Relaxed structures: Ta3Mo5

Biaxial strain was applied to Ta3Mo5 in the (100) plane. Positive strain is tensile. The atoms and the rest of the lattice relaxed, so that the only stress is the imposed one.

Ta3Mo5 (Imm2), relaxed in PBEsol (VASP):
{"group": "Imm2", "cell": {"a": 3.181, "b": 4.493, "c": 18.02}, "sites": [["Mo", "2a", 0, 0, 0.2561], ["Mo", "2a", 0, 0, 0.5032], ["Mo", "2b", 0, 0.5, 0.1256], ["Mo", "2b", 0, 0.5, 0.3782], ["Mo", "2b", 0, 0.5, 0.8775], ["Ta", "2a", 0, 0, 0.7539], ["Ta", "2a", 0, 0, 0.9996], ["Ta", "2b", 0, 0.5, 0.6308]]}

Ta3Mo5 (Imm2), -1% biaxial strain in the (100) plane, relaxed in r2SCAN (VASP):
{"group": "Imm2", "cell": {"a": 3.227, "b": 4.477, "c": 17.977}, "sites": [["Mo", "2a", 0, 0, 0.2561], ["Mo", "2a", 0, 0, 0.5033], ["Mo", "2b", 0, 0.5, 0.1254], ["Mo", "2b", 0, 0.5, 0.3782], ["Mo", "2b", 0, 0.5, 0.8775], ["Ta", "2a", 0, 0, 0.7538], ["Ta", "2a", 0, 0, 0.9995], ["Ta", "2b", 0, 0.5, 0.631]]}

Ta3Mo5 (Imm2), -1% biaxial strain in the (100) plane, relaxed in PBEsol (VASP):
{"group": "Imm2", "cell": {"a": 3.203, "b": 4.448, "c": 17.84}, "sites": [["Mo", "2a", 0, 0, 0.2559], ["Mo", "2a", 0, 0, 0.5032], ["Mo", "2b", 0, 0.5, 0.1257], ["Mo", "2b", 0, 0.5, 0.3782], ["Mo", "2b", 0, 0.5, 0.8776], ["Ta", "2a", 0, 0, 0.7538], ["Ta", "2a", 0, 0, 0.9997], ["Ta", "2b", 0, 0.5, 0.6307]]}

Ta3Mo5 (Imm2), +1% biaxial strain in the (100) plane, relaxed in r2SCAN (VASP):
{"group": "Imm2", "cell": {"a": 3.183, "b": 4.568, "c": 18.34}, "sites": [["Mo", "2a", 0, 0, 0.2565], ["Mo", "2a", 0, 0, 0.5032], ["Mo", "2b", 0, 0.5, 0.1253], ["Mo", "2b", 0, 0.5, 0.3781], ["Mo", "2b", 0, 0.5, 0.8775], ["Ta", "2a", 0, 0, 0.7538], ["Ta", "2a", 0, 0, 0.9993], ["Ta", "2b", 0, 0.5, 0.6312]]}

Ta3Mo5 (Imm2), +1% biaxial strain in the (100) plane, relaxed in PBEsol (VASP):
{"group": "Imm2", "cell": {"a": 3.16, "b": 4.538, "c": 18.201}, "sites": [["Mo", "2a", 0, 0, 0.2563], ["Mo", "2a", 0, 0, 0.5031], ["Mo", "2b", 0, 0.5, 0.1255], ["Mo", "2b", 0, 0.5, 0.3782], ["Mo", "2b", 0, 0.5, 0.8775], ["Ta", "2a", 0, 0, 0.7539], ["Ta", "2a", 0, 0, 0.9995], ["Ta", "2b", 0, 0.5, 0.6309]]}

Ta3Mo5 (Imm2), +2% biaxial strain in the (100) plane, relaxed in r2SCAN (VASP):
{"group": "Imm2", "cell": {"a": 3.163, "b": 4.613, "c": 18.522}, "sites": [["Mo", "2a", 0, 0, 0.2566], ["Mo", "2a", 0, 0, 0.5031], ["Mo", "2b", 0, 0.5, 0.1253], ["Mo", "2b", 0, 0.5, 0.3781], ["Mo", "2b", 0, 0.5, 0.8775], ["Ta", "2a", 0, 0, 0.7538], ["Ta", "2a", 0, 0, 0.9993], ["Ta", "2b", 0, 0.5, 0.6312]]}

Ta3Mo5 (Imm2), +2% biaxial strain in the (100) plane, relaxed in PBEsol (VASP):
{"group": "Imm2", "cell": {"a": 3.139, "b": 4.583, "c": 18.381}, "sites": [["Mo", "2a", 0, 0, 0.2564], ["Mo", "2a", 0, 0, 0.503], ["Mo", "2b", 0, 0.5, 0.1255], ["Mo", "2b", 0, 0.5, 0.3781], ["Mo", "2b", 0, 0.5, 0.8775], ["Ta", "2a", 0, 0, 0.7539], ["Ta", "2a", 0, 0, 0.9995], ["Ta", "2b", 0, 0.5, 0.6309]]}

Ta3Mo5 (Imm2), +2% biaxial strain in the (100) plane, other dimensions held, relaxed in r2SCAN (VASP):
{"group": "Imm2", "cell": {"a": 3.204, "b": 4.613, "c": 18.522}, "sites": [["Mo", "2a", 0, 0, 0.2566], ["Mo", "2a", 0, 0, 0.5032], ["Mo", "2b", 0, 0.5, 0.1252], ["Mo", "2b", 0, 0.5, 0.3781], ["Mo", "2b", 0, 0.5, 0.8775], ["Ta", "2a", 0, 0, 0.7539], ["Ta", "2a", 0, 0, 0.9992], ["Ta", "2b", 0, 0.5, 0.6313]]}

Ta3Mo5 (Imm2), +2% biaxial strain in the (100) plane, other dimensions held, relaxed in PBEsol (VASP):
{"group": "Imm2", "cell": {"a": 3.181, "b": 4.583, "c": 18.381}, "sites": [["Mo", "2a", 0, 0, 0.2564], ["Mo", "2a", 0, 0, 0.5031], ["Mo", "2b", 0, 0.5, 0.1255], ["Mo", "2b", 0, 0.5, 0.3781], ["Mo", "2b", 0, 0.5, 0.8775], ["Ta", "2a", 0, 0, 0.754], ["Ta", "2a", 0, 0, 0.9994], ["Ta", "2b", 0, 0.5, 0.631]]}
